Computed properties of Mn2Ru4Al3In3 (I4/mmm)

Mn2Ru4Al3In3 was built from MnFe2Al3 (P4/mmm) by replacing 50% of the Al by In in an ordered pattern, then replacing Fe by Ru.

Structure relaxed by r2SCAN in our DFT code. Relaxed separately: the hybrid HSE06 (our DFT code) and PBEsol (our DFT code).

Computing times, on virtual CPUs of a shared AMD EPYC server
Method | k-points | One run
r2SCAN (our DFT code) | 8×8×8 | 93 s on 2 CPUs
PBEsol (our DFT code) | 8×8×8 | 98 s on 1 CPU
mBEEF (VASP) | 8×8×8 | not given
r2SCAN+rVV10 (our DFT code) | 8×8×8 | 65 s on 2 CPUs
HSE06 (our DFT code) | 8×8×8 | 94 s on 16 CPUs
HISS (our DFT code) | 8×8×8 | 96 s on 16 CPUs
PBEsol+DMFT (w2dynamics) | 8×8×8 | not given
One run is the wall time to compute the 12-atom cell from scratch, at fixed geometry with those k-points, plus any analysis of its bands, orbitals and charges, which differs between methods. DMFT's k-points and times are for primitive cells, which can have fewer atoms, and one run covers its bands and all the iterations of its loop.

The cell's proportions changed by 35% as it relaxed. r2SCAN tends to overstate a metal's moments. The formation energy's elemental references include antiferromagnetic fcc Mn. HSE06 tends to make a metal's bands too wide and its moments too large, so a GGA is often nearer to measurement. The density of states is a broadened average over interpolated bands, and can be 20% or more from the value at the Fermi level itself. Bulk Mn2Ru4Al3In3 was computed with parallel spins. At its relaxed geometry under PBEsol, the lower of two antiparallel starts ends within 15 meV per magnetic atom, so the true order is left open. That test may not hold for r2SCAN, which finds much larger moments.

Tetragonal, I4/mmm (No. 139), with a = 4.508 Å, c = 18.067 Å
In 2b (0, 0, 1/2), 4e (0, 0, 0.1664)
Al 2a (0, 0, 0), 4e (0, 0, 0.3431)
Mn 4d (0, 1/2, 1/4)
Ru 8g (0, 1/2, 0.0876)

At 0 K, r2SCAN finds no imaginary vibration at the zone centre.

Property | r2SCAN | HSE06 | PBEsol
Formation energy (eV/atom) | −0.258 | −0.310 | −0.127
Spin moment per atom (μB) | 0.62 | 0.71 | 0.53
Volume per atom (Å³) | 15.30 | 15.71 | 14.85
Bulk modulus (GPa) | n/a | n/a | 157
Density of states within 0.4 eV of E_F (states/eV per atom) | 0.44 | 0.28 | 0.64
Shear modulus (GPa) | n/a | n/a | 64

It has no band gap in r2SCAN, and the states at the Fermi level are mainly Ru d and Mn d. It has none in HSE06 or HISS either. The machine-learned potential MACE-MPA-0 has no result, as it relaxes the crystal to another structure. Dynamical mean-field theory (PBEsol+DMFT in w2dynamics; U = 6 eV and J = 0.76 eV on Mn d; U = 4.7 eV and J = 0.62 eV on Ru d) describes the paramagnet at 600 K. Such results depend on U and J. The paramagnet is a bad metal, in which d electrons of Mn scatter too strongly to form quasiparticles, so it has no mass enhancement. It has unscreened d moments of up to 3.3 μB.